Relaxed structures: VCo2Ga

In VCo2Ga, a fraction x of the Ga atoms was replaced by Zn. Every composition used one cell of 12 atoms with 3 of these sites, and the atoms and the lattice relaxed.

V3Co6ZnGa2 (Immm), spin-polarized, relaxed in PBEsol:
{"group": "Immm", "cell": {"a": 4.01, "b": 5.672, "c": 12.029}, "sites": [["Co", "4h", 0, 0.2515, 0.5], ["Co", "8l", 0, 0.2493, 0.1672], ["Ga", "4j", 0, 0.5, 0.3331], ["V", "2a", 0, 0, 0], ["V", "4i", 0, 0, 0.3349], ["Zn", "2d", 0, 0.5, 0]]}

V3Co6Zn2Ga (Immm), spin-polarized, relaxed in PBEsol:
{"group": "Immm", "cell": {"a": 4.0, "b": 5.66, "c": 11.999}, "sites": [["Co", "4h", 0, 0.2486, 0.5], ["Co", "8l", 0, 0.2507, 0.1663], ["Ga", "2d", 0, 0.5, 0], ["V", "2a", 0, 0, 0], ["V", "4i", 0, 0, 0.3318], ["Zn", "4j", 0, 0.5, 0.3336]]}

VCo2Zn (I4/mmm), spin-polarized, relaxed in r2SCAN:
{"group": "I4/mmm", "cell": {"a": 4.018, "c": 5.689}, "sites": [["Co", "4d", 0, 0.5, 0.25], ["V", "2a", 0, 0, 0], ["Zn", "2b", 0, 0, 0.5]]}

VCo2Zn (I4/mmm), spin-polarized, relaxed in PBEsol:
{"group": "I4/mmm", "cell": {"a": 3.993, "c": 5.635}, "sites": [["Co", "4d", 0, 0.5, 0.25], ["V", "2a", 0, 0, 0], ["Zn", "2b", 0, 0, 0.5]]}
